Relaxed structures: Pb8O15Br

A second Br atom was put on O sites at different distances from the first, in Br-doped PbO2. All runs used one cell of 24 atoms, in which the atoms and the lattice relaxed.

Pb8O15Br (Imm2), relaxed in r2SCAN:
{"group": "Imm2", "cell": {"a": 7.015, "b": 13.912, "c": 7.392}, "sites": [["Br", "2a", 0, 0, 0.2866], ["O", "2a", 0, 0, 0.6612], ["O", "2b", 0, 0.5, 0.3059], ["O", "2b", 0, 0.5, 0.6944], ["O", "4d", 0, 0.2506, 0.3177], ["O", "4d", 0, 0.2668, 0.7078], ["O", "8e", 0.1907, 0.1257, 0.9726], ["O", "8e", 0.1941, 0.3724, 0.0191], ["Pb", "2a", 0, 0, 0.9384], ["Pb", "2b", 0, 0.5, 0.0007], ["Pb", "4d", 0, 0.1456, 0.5366], ["Pb", "4d", 0, 0.2494, 0.0156], ["Pb", "4d", 0, 0.3798, 0.4954]]}

Pb8O15Br (Imm2), relaxed in PBEsol:
{"group": "Imm2", "cell": {"a": 7.024, "b": 13.926, "c": 7.393}, "sites": [["Br", "2a", 0, 0, 0.2874], ["O", "2a", 0, 0, 0.66], ["O", "2b", 0, 0.5, 0.3065], ["O", "2b", 0, 0.5, 0.6946], ["O", "4d", 0, 0.2511, 0.318], ["O", "4d", 0, 0.2665, 0.7078], ["O", "8e", 0.1904, 0.1256, 0.973], ["O", "8e", 0.1937, 0.3726, 0.0184], ["Pb", "2a", 0, 0, 0.9383], ["Pb", "2b", 0, 0.5, 0.0011], ["Pb", "4d", 0, 0.1455, 0.5358], ["Pb", "4d", 0, 0.2494, 0.0155], ["Pb", "4d", 0, 0.3799, 0.4961]]}

Pb4O7Br (Imm2), close pair, relaxed in r2SCAN:
{"group": "Imm2", "cell": {"a": 6.984, "b": 14.518, "c": 7.847}, "sites": [["Br", "2a", 0, 0, 0.3194], ["Br", "2a", 0, 0, 0.6794], ["O", "2b", 0, 0.5, 0.3207], ["O", "2b", 0, 0.5, 0.6836], ["O", "4d", 0, 0.2725, 0.3029], ["O", "4d", 0, 0.2731, 0.6935], ["O", "8e", 0.1872, 0.1239, 0.9999], ["O", "8e", 0.2038, 0.3587, 0.999], ["Pb", "2a", 0, 0, 0.9992], ["Pb", "2b", 0, 0.5, 0.9981], ["Pb", "4d", 0, 0.1738, 0.4991], ["Pb", "4d", 0, 0.2472, 0.0048], ["Pb", "4d", 0, 0.3883, 0.5016]]}

Pb4O7Br (Imm2), close pair, relaxed in PBEsol:
{"group": "Imm2", "cell": {"a": 6.986, "b": 14.505, "c": 7.811}, "sites": [["Br", "2a", 0, 0, 0.3217], ["Br", "2a", 0, 0, 0.6781], ["O", "2b", 0, 0.5, 0.3168], ["O", "2b", 0, 0.5, 0.684], ["O", "4d", 0, 0.2724, 0.6959], ["O", "4d", 0, 0.2725, 0.3038], ["O", "8e", 0.1873, 0.1243, 0.0002], ["O", "8e", 0.2025, 0.3612, 0.9997], ["Pb", "2a", 0, 0, 0.9999], ["Pb", "2b", 0, 0.5, 0], ["Pb", "4d", 0, 0.1729, 0.4997], ["Pb", "4d", 0, 0.248, 0.0002], ["Pb", "4d", 0, 0.3881, 0.5004]]}

Pb4O7Br (P1), middle pair, relaxed in r2SCAN:
24
Lattice="-5.2983 5.1205 -0.0144 -5.2735 -5.0895 -0.0144 5.3055 -0.0158 7.0943" pbc="T T T"
O -6.91 -1.672 0.011
O -1.813 -1.644 0.022
O -3.653 1.486 0.013
Pb -5.187 -0.17 0.283
O -4.246 4.014 1.642
O -1.126 0.681 1.749
Pb -2.598 2.393 1.705
O -6.155 1.098 1.855
Pb -2.427 -2.48 2.034
O -3.987 -0.854 2.014
O -1.426 3.632 3.152
Pb 0.125 -0.083 3.32
O -3.573 -3.593 3.525
O -3.655 1.905 3.531
Pb -5.069 0.204 3.596
O -1.426 -1.701 3.753
Pb -2.486 3.507 4.949
O 0.968 -0.702 5.235
O -1.274 -4.612 5.257
O -4.295 -1.079 5.292
Br -1.381 1.05 5.324
Pb -2.659 -2.654 5.374
Br 1.159 -3.235 6.996
Pb -0.121 4.69 7.071

Pb4O7Br (P1), middle pair, relaxed in PBEsol:
24
Lattice="-5.2934 5.1126 -0.0122 -5.2631 -5.0759 -0.0076 5.2918 -0.0218 7.0905" pbc="T T T"
O -6.886 -1.65 0.022
O -1.779 -1.677 0.015
O -3.661 1.504 0.019
Pb -5.185 -0.14 0.273
O -1.129 0.678 1.738
Pb -2.591 2.399 1.712
O -4.221 4.026 1.655
O -6.149 1.09 1.858
Pb -2.436 -2.48 2.024
O -3.984 -0.836 1.991
O -1.4 3.603 3.173
Pb 0.114 -0.077 3.328
O -3.575 -3.583 3.532
O -3.645 1.91 3.55
Pb -5.068 0.197 3.598
O -1.417 -1.709 3.738
Pb -2.487 3.488 4.961
O -1.277 -4.607 5.269
O -4.285 -1.075 5.292
O 0.962 -0.688 5.255
Br -1.463 0.978 5.328
Pb -2.648 -2.65 5.376
Br 1.135 -3.196 6.989
Pb -0.114 4.678 7.071

Pb4O7Br (C2/m), far pair, relaxed in r2SCAN:
{"group": "C2/m", "cell": {"a": 15.798, "b": 7.086, "c": 8.534, "beta": 119.82}, "sites": [["Br", "4i", 0.152, 0, 0.4298], ["O", "4g", 0, 0.1857, 0], ["O", "4h", 0, 0.3053, 0.5], ["O", "4i", 0.1112, 0.5, 0.9103], ["O", "4i", 0.1225, 0, 0.7931], ["O", "4i", 0.1247, 0.5, 0.2526], ["O", "8j", 0.243, 0.1907, 0.1826], ["Pb", "2b", 0, 0.5, 0], ["Pb", "2c", 0, 0, 0.5], ["Pb", "4i", 0.1191, 0, 0.046], ["Pb", "4i", 0.1258, 0.5, 0.673], ["Pb", "4i", 0.2336, 0.5, 0.1802]]}

Pb4O7Br (C2/m), far pair, relaxed in PBEsol:
{"group": "C2/m", "cell": {"a": 15.805, "b": 7.106, "c": 8.549, "beta": 120.14}, "sites": [["Br", "4i", 0.1511, 0.5, 0.9287], ["O", "4g", 0, 0.1934, 0], ["O", "4h", 0, 0.314, 0.5], ["O", "4i", 0.1119, 0, 0.4134], ["O", "4i", 0.1224, 0.5, 0.2939], ["O", "4i", 0.1252, 0, 0.7554], ["O", "8j", 0.2445, 0.3098, 0.6875], ["Pb", "2b", 0, 0.5, 0], ["Pb", "2c", 0, 0, 0.5], ["Pb", "4i", 0.1197, 0.5, 0.5476], ["Pb", "4i", 0.1249, 0, 0.1751], ["Pb", "4i", 0.2346, 0, 0.6846]]}
